Relaxed structures: CuCl2

Sheets with different numbers of (001) layers were taken from layered CuCl2, stacked as in the bulk. Each sheet stands free in vacuum, and its atoms and in-plane lattice relaxed.

CuCl2 (C2/m), relaxed in r2SCAN+D3(BJ) (VASP) (doubtful: a missing or small moment may come from starting with too little spin, or none):
{"group": "C2/m", "cell": {"a": 6.823, "b": 3.259, "c": 6.497, "beta": 120.58}, "sites": [["Cl", "4i", 0.0037, 0.5, 0.2436], ["Cu", "2a", 0, 0, 0]]}

CuCl2 (C2/m), relaxed in PBE+D3(BJ) (GPAW) (doubtful: a missing or small moment may come from starting with too little spin, or none):
{"group": "C2/m", "cell": {"a": 6.902, "b": 3.301, "c": 6.362, "beta": 119.85}, "sites": [["Cl", "4i", 0.0015, 0.5, 0.2483], ["Cu", "2a", 0, 0, 0]]}
